Computed properties of HfSn3Se8 (P2/m)

The starting structure is that of SnSe2 (P-3m1), with 1/4 of the Sn replaced by Hf in one ordered arrangement.

The geometry is from PBE+D3(BJ) (VASP, 450 eV cutoff) under symmetry constraints.

Computing times, on virtual CPUs of a shared server
Method | k-points | One run
PBE+D3(BJ) (VASP) | 6×9×3 | 3.2 min on 4 CPUs
One run is the wall time to compute the 12-atom cell from scratch, at fixed geometry with those k-points, plus any analysis of its bands, orbitals and charges, which differs between methods.

The density of states is a broadened average over interpolated bands, and can be 20% or more from the value at the Fermi level itself.

data_HfSn3Se8
_symmetry_space_group_name_H-M 'P2/m'
_symmetry_Int_Tables_number 10
_cell_length_a 6.032
_cell_length_b 3.803
_cell_length_c 13.29
_cell_angle_alpha 90
_cell_angle_beta 91.1
_cell_angle_gamma 90
loop_
_atom_site_label
_atom_site_fract_x
_atom_site_fract_y
_atom_site_fract_z
Se1 0.2615 0.5 0.0806
Se2 0.2624 0 0.3338
Se3 0.7357 0 0.1617
Se4 0.2672 0.5 0.5842
Sn1 0.0041 0.5 0.751
Sn2 0 0 0.5
Hf1 0 0 0

Property | PBE+D3(BJ)
Formation energy (eV/atom) | −0.579
Volume per atom (Å³) | 25.40
Density of states within 0.4 eV of E_F (states/eV per atom) | 0.15

It has no band gap in PBE+D3(BJ), and the states at the Fermi level are mainly Se p.